Relaxed structures: NbRh2Al

Films of NbRh2Al with (110) faces were cut to different thicknesses. Each has the bulk's composition, and bare surfaces. The in-plane lattice was held at the bulk's, and all atoms relaxed.

The (110) surface of NbRh2Al (P4/mmm), 4.1 Å film, relaxed in r2SCAN:
8
Lattice="6.9259 0 0 0 4.0832 0 0 0 15.0315" pbc="T T F"
Nb 0 0 6.513
Al 3.463 0 6.474
Rh 1.792 2.042 6.588
Rh 5.134 2.042 6.588
Rh 1.792 0 8.444
Rh 5.134 0 8.444
Nb 0 2.042 8.518
Al 3.463 2.042 8.557

The (110) surface of NbRh2Al (P4/mmm), 4.1 Å film, relaxed in PBEsol:
8
Lattice="6.9062 0 0 0 4.0631 0 0 0 15.0315" pbc="T T F"
Nb 0 0 6.525
Al 3.453 0 6.453
Rh 1.79 2.032 6.595
Rh 5.116 2.032 6.595
Rh 1.79 0 8.436
Rh 5.116 0 8.436
Nb 0 2.032 8.506
Al 3.453 2.032 8.579

The (110) surface of NbRh2Al (P4/mmm), 6.1 Å film, relaxed in r2SCAN:
12
Lattice="6.9259 0 0 0 4.0832 0 0 0 17.0629" pbc="T T F"
Al 3.463 0 6.361
Nb 0 0 6.647
Rh 1.902 2.042 6.556
Rh 5.024 2.042 6.556
Rh 1.914 0 8.531
Rh 5.011 0 8.531
Nb 0 2.042 8.531
Al 3.463 2.042 8.531
Nb 0 0 10.416
Rh 1.902 2.042 10.507
Rh 5.024 2.042 10.507
Al 3.463 0 10.702

The (110) surface of NbRh2Al (P4/mmm), 6.1 Å film, relaxed in PBEsol:
12
Lattice="6.9062 0 0 0 4.0631 0 0 0 17.0629" pbc="T T F"
Al 3.453 0 6.351
Rh 1.886 2.032 6.569
Rh 5.02 2.032 6.569
Nb 0 0 6.651
Rh 1.896 0 8.531
Rh 5.011 0 8.531
Nb 0 2.032 8.531
Al 3.453 2.032 8.531
Nb 0 0 10.412
Rh 1.886 2.032 10.494
Rh 5.02 2.032 10.494
Al 3.453 0 10.712

The (110) surface of NbRh2Al (P4/mmm), 8.1 Å film, relaxed in r2SCAN:
16
Lattice="6.9259 0 0 0 4.0832 0 0 0 19.0944" pbc="T T F"
Al 3.463 0 6.359
Rh 1.854 2.042 6.533
Rh 5.072 2.042 6.533
Nb 0 0 6.685
Rh 1.937 0 8.515
Rh 4.988 0 8.515
Al 3.463 2.042 8.47
Nb 0 2.042 8.596
Nb 0 0 10.498
Al 3.463 0 10.624
Rh 1.937 2.042 10.579
Rh 4.988 2.042 10.579
Nb 0 2.042 12.41
Rh 1.854 0 12.562
Rh 5.072 0 12.562
Al 3.463 2.042 12.736

The (110) surface of NbRh2Al (P4/mmm), 8.1 Å film, relaxed in PBEsol:
16
Lattice="6.9062 0 0 0 4.0631 0 0 0 19.0944" pbc="T T F"
Al 3.453 0 6.353
Rh 1.837 2.032 6.551
Rh 5.069 2.032 6.551
Nb 0 0 6.691
Rh 1.92 0 8.519
Rh 4.986 0 8.519
Al 3.453 2.032 8.477
Nb 0 2.032 8.602
Nb 0 0 10.492
Al 3.453 0 10.618
Rh 1.92 2.032 10.575
Rh 4.986 2.032 10.575
Nb 0 2.032 12.403
Rh 1.837 0 12.543
Rh 5.069 0 12.543
Al 3.453 2.032 12.742
